Relaxed structures: MgHg2Se3

Films of MgHg2Se3 with (100) faces were cut to different thicknesses. Each has the bulk's composition, and bare surfaces. Indices refer to the conventional cell of the ordered crystal (Imm2). On the cubic axes of the simpler crystal in which Mg and Hg aren't told apart, (100) is of the type {110}. The in-plane lattice was held at the bulk's, and all atoms relaxed.

MgHg2Se3 (Imm2), relaxed in PBEsol:
{"group": "Imm2", "cell": {"a": 4.316, "b": 12.857, "c": 6.03}, "sites": [["Hg", "4d", 0, 0.3346, 0.0039], ["Mg", "2a", 0, 0, 0.9999], ["Se", "2b", 0, 0.5, 0.2678], ["Se", "4d", 0, 0.1631, 0.2484]]}

MgHg2Se3 (Imm2), relaxed in r2SCAN:
{"group": "Imm2", "cell": {"a": 4.336, "b": 12.931, "c": 6.075}, "sites": [["Hg", "4d", 0, 0.3345, 0.0045], ["Mg", "2a", 0, 0, 0.9994], ["Se", "2b", 0, 0.5, 0.2704], ["Se", "4d", 0, 0.162, 0.2467]]}

The (100) surface of MgHg2Se3 (Imm2), 4.3 Å film, relaxed in HSE06:
12
Lattice="6.0761 0 0 0 12.9319 0 0 0 15.1583" pbc="T T F"
Se 1.644 0 6.298
Se 1.755 4.344 6.288
Se 1.755 8.588 6.288
Hg 2.809 2.137 7.235
Mg 2.765 6.466 7.237
Hg 2.809 10.795 7.235
Mg 5.803 0 7.921
Hg 5.847 4.329 7.924
Hg 5.847 8.603 7.924
Se 4.793 2.122 8.871
Se 4.682 6.466 8.86
Se 4.793 10.81 8.871

The (100) surface of MgHg2Se3 (Imm2), 4.3 Å film, relaxed in PBEsol:
12
Lattice="6.0297 0 0 0 12.8569 0 0 0 15.1583" pbc="T T F"
Se 1.646 0 6.278
Se 1.739 4.311 6.268
Se 1.739 8.546 6.268
Hg 2.787 2.125 7.249
Hg 2.787 10.732 7.249
Mg 2.733 6.428 7.262
Mg 5.748 0 7.896
Hg 5.802 4.303 7.91
Hg 5.802 8.554 7.91
Se 4.754 2.118 8.891
Se 4.661 6.428 8.881
Se 4.754 10.739 8.891

The (100) surface of MgHg2Se3 (Imm2), 4.3 Å film, relaxed in r2SCAN:
12
Lattice="6.0749 0 0 0 12.9314 0 0 0 15.1583" pbc="T T F"
Se 1.636 0 6.303
Se 1.761 4.342 6.266
Se 1.761 8.589 6.266
Mg 2.757 6.466 7.23
Hg 2.809 2.138 7.254
Hg 2.809 10.793 7.254
Mg 5.795 0 7.928
Hg 5.846 4.328 7.904
Hg 5.846 8.604 7.904
Se 4.799 2.124 8.892
Se 4.673 6.466 8.855
Se 4.799 10.808 8.892

The (100) surface of MgHg2Se3 (Imm2), 6.5 Å film, relaxed in HSE06:
18
Lattice="6.0761 0 0 0 12.9319 0 0 0 17.3165" pbc="T T F"
Se 1.543 4.379 6.302
Se 1.543 8.553 6.302
Se 1.43 0 6.404
Hg 2.743 2.157 6.936
Mg 2.847 6.466 6.873
Hg 2.743 10.775 6.936
Mg 0.109 0 8.658
Se 4.752 2.172 8.658
Hg 0.333 4.377 8.658
Se 4.632 6.466 8.658
Hg 0.333 8.555 8.658
Se 4.752 10.76 8.658
Hg 2.743 2.157 10.381
Mg 2.847 6.466 10.444
Hg 2.743 10.775 10.381
Se 1.43 0 10.912
Se 1.543 4.379 11.014
Se 1.543 8.553 11.014

The (100) surface of MgHg2Se3 (Imm2), 6.5 Å film, relaxed in PBEsol:
18
Lattice="6.0297 0 0 0 12.8569 0 0 0 17.3165" pbc="T T F"
Se 1.508 4.342 6.289
Se 1.508 8.514 6.289
Se 1.414 0 6.398
Mg 2.81 6.428 6.893
Hg 2.713 2.143 6.986
Hg 2.713 10.714 6.986
Mg 0.117 0 8.658
Se 4.738 2.187 8.658
Hg 0.379 4.373 8.658
Se 4.617 6.428 8.658
Hg 0.379 8.483 8.658
Se 4.738 10.67 8.658
Hg 2.713 2.143 10.331
Hg 2.713 10.714 10.331
Mg 2.81 6.428 10.424
Se 1.414 0 10.918
Se 1.508 4.342 11.028
Se 1.508 8.514 11.028

The (100) surface of MgHg2Se3 (Imm2), 6.5 Å film, relaxed in r2SCAN:
18
Lattice="6.0749 0 0 0 12.9314 0 0 0 17.3165" pbc="T T F"
Se 1.537 4.384 6.28
Se 1.537 8.547 6.28
Se 1.409 0 6.409
Mg 2.849 6.466 6.866
Hg 2.73 2.154 6.963
Hg 2.73 10.777 6.963
Mg 0.086 0 8.658
Se 4.768 2.191 8.658
Hg 0.387 4.403 8.658
Se 4.621 6.466 8.658
Hg 0.387 8.528 8.658
Se 4.768 10.74 8.658
Hg 2.73 2.154 10.354
Hg 2.73 10.777 10.354
Mg 2.849 6.466 10.451
Se 1.409 0 10.907
Se 1.537 4.384 11.037
Se 1.537 8.547 11.037

The (100) surface of MgHg2Se3 (Imm2), 8.6 Å film, relaxed in HSE06:
24
Lattice="6.0761 0 0 0 12.9319 0 0 0 19.4747" pbc="T T F"
Se 1.472 0 6.298
Se 1.625 4.361 6.273
Se 1.625 8.571 6.273
Hg 2.736 2.124 7.065
Mg 2.728 6.466 7.136
Hg 2.736 10.808 7.065
Hg 0.036 4.277 8.327
Hg 0.036 8.655 8.327
Mg 0.103 0 8.457
Se 4.686 2.096 8.788
Se 4.606 6.466 8.818
Se 4.686 10.836 8.788
Se 1.568 0 10.656
Se 1.648 4.37 10.687
Se 1.648 8.562 10.687
Mg 3.141 6.466 11.018
Hg 3.074 2.189 11.148
Hg 3.074 10.743 11.148
Mg 5.766 0 12.339
Hg 5.774 4.342 12.41
Hg 5.774 8.59 12.41
Se 4.663 2.105 13.202
Se 4.51 6.466 13.176
Se 4.663 10.827 13.202

The (100) surface of MgHg2Se3 (Imm2), 8.6 Å film, relaxed in PBEsol:
24
Lattice="6.0297 0 0 0 12.8569 0 0 0 19.4747" pbc="T T F"
Se 1.485 0 6.269
Se 1.597 4.335 6.279
Se 1.597 8.522 6.279
Hg 2.699 2.121 7.107
Hg 2.699 10.736 7.107
Mg 2.67 6.428 7.224
Mg 0.121 0 8.423
Hg 0.049 4.253 8.352
Hg 0.049 8.604 8.352
Se 4.654 2.083 8.81
Se 4.654 10.774 8.81
Se 4.591 6.428 8.863
Se 1.576 0 10.612
Se 1.639 4.345 10.664
Se 1.639 8.512 10.664
Hg 3.063 2.175 11.123
Mg 3.136 6.428 11.052
Hg 3.063 10.682 11.123
Mg 5.685 0 12.251
Hg 5.714 4.308 12.367
Hg 5.714 8.549 12.367
Se 4.612 2.094 13.196
Se 4.5 6.428 13.206
Se 4.612 10.763 13.196

The (100) surface of MgHg2Se3 (Imm2), 8.6 Å film, relaxed in r2SCAN:
24
Lattice="6.0749 0 0 0 12.9314 0 0 0 19.4747" pbc="T T F"
Se 1.646 4.358 6.248
Se 1.646 8.574 6.248
Se 1.46 0 6.304
Hg 2.732 2.115 7.111
Mg 2.716 6.466 7.149
Hg 2.732 10.816 7.111
Hg 0.018 4.259 8.267
Hg 0.018 8.673 8.267
Mg 0.106 0 8.466
Se 4.692 2.09 8.824
Se 4.611 6.466 8.815
Se 4.692 10.841 8.824
Se 1.573 0 10.66
Se 1.654 4.375 10.651
Se 1.654 8.556 10.651
Mg 3.144 6.466 11.008
Hg 3.055 2.207 11.207
Hg 3.055 10.724 11.207
Mg 5.754 0 12.326
Hg 5.769 4.351 12.364
Hg 5.769 8.581 12.364
Se 4.683 2.108 13.226
Se 4.498 6.466 13.171
Se 4.683 10.824 13.226

The (100) surface of MgHg2Se3 (Imm2), 10.8 Å film, relaxed in HSE06:
30
Lattice="6.0761 0 0 0 12.9319 0 0 0 21.633" pbc="T T F"
Se 1.528 4.366 6.275
Se 1.528 8.565 6.275
Se 1.385 0 6.388
Hg 2.676 2.148 6.994
Mg 2.731 6.466 6.986
Hg 2.676 10.784 6.994
Hg 0.146 4.336 8.509
Hg 0.146 8.595 8.509
Mg 0.085 0 8.612
Se 4.688 2.129 8.666
Se 4.576 6.466 8.693
Se 4.688 10.803 8.666
Se 1.492 0 10.816
Hg 3.089 2.175 10.816
Se 1.585 4.382 10.816
Mg 3.135 6.466 10.816
Se 1.585 8.549 10.816
Hg 3.089 10.756 10.816
Se 4.576 6.466 12.94
Mg 0.085 0 13.021
Se 4.688 2.129 12.967
Se 4.688 10.803 12.967
Hg 0.146 4.336 13.124
Hg 0.146 8.595 13.124
Hg 2.676 2.148 14.639
Mg 2.731 6.466 14.647
Hg 2.676 10.784 14.639
Se 1.385 0 15.245
Se 1.528 4.366 15.358
Se 1.528 8.565 15.358

The (100) surface of MgHg2Se3 (Imm2), 10.8 Å film, relaxed in PBEsol:
30
Lattice="6.0297 0 0 0 12.8569 0 0 0 21.633" pbc="T T F"
Se 1.495 4.329 6.27
Se 1.495 8.528 6.27
Se 1.378 0 6.387
Hg 2.644 2.139 7.05
Mg 2.675 6.428 7.035
Hg 2.644 10.718 7.05
Hg 0.166 4.312 8.518
Hg 0.166 8.545 8.518
Mg 0.098 0 8.614
Se 4.66 2.128 8.688
Se 4.56 6.428 8.699
Se 4.66 10.729 8.688
Se 1.488 0 10.816
Hg 3.063 2.163 10.816
Se 1.569 4.357 10.816
Mg 3.131 6.428 10.816
Se 1.569 8.5 10.816
Hg 3.063 10.694 10.816
Se 4.66 2.128 12.945
Se 4.56 6.428 12.934
Se 4.66 10.729 12.945
Mg 0.098 0 13.019
Hg 0.166 4.312 13.115
Hg 0.166 8.545 13.115
Hg 2.644 2.139 14.583
Mg 2.675 6.428 14.598
Hg 2.644 10.718 14.583
Se 1.378 0 15.246
Se 1.495 4.329 15.363
Se 1.495 8.528 15.363

The (100) surface of MgHg2Se3 (Imm2), 10.8 Å film, relaxed in r2SCAN:
30
Lattice="6.0749 0 0 0 12.9314 0 0 0 21.633" pbc="T T F"
Se 1.528 4.368 6.249
Se 1.528 8.563 6.249
Se 1.372 0 6.392
Hg 2.665 2.148 7.022
Mg 2.723 6.466 6.981
Hg 2.665 10.784 7.022
Hg 0.165 4.343 8.495
Hg 0.165 8.589 8.495
Mg 0.081 0 8.617
Se 4.698 2.133 8.673
Se 4.566 6.466 8.687
Se 4.698 10.799 8.673
Se 1.484 0 10.816
Hg 3.08 2.183 10.816
Se 1.583 4.396 10.816
Mg 3.148 6.466 10.816
Se 1.583 8.535 10.816
Hg 3.08 10.748 10.816
Se 4.566 6.466 12.946
Mg 0.081 0 13.016
Se 4.698 2.133 12.96
Se 4.698 10.799 12.96
Hg 0.165 4.343 13.138
Hg 0.165 8.589 13.138
Hg 2.665 2.148 14.611
Hg 2.665 10.784 14.611
Mg 2.723 6.466 14.652
Se 1.372 0 15.241
Se 1.528 4.368 15.384
Se 1.528 8.563 15.384
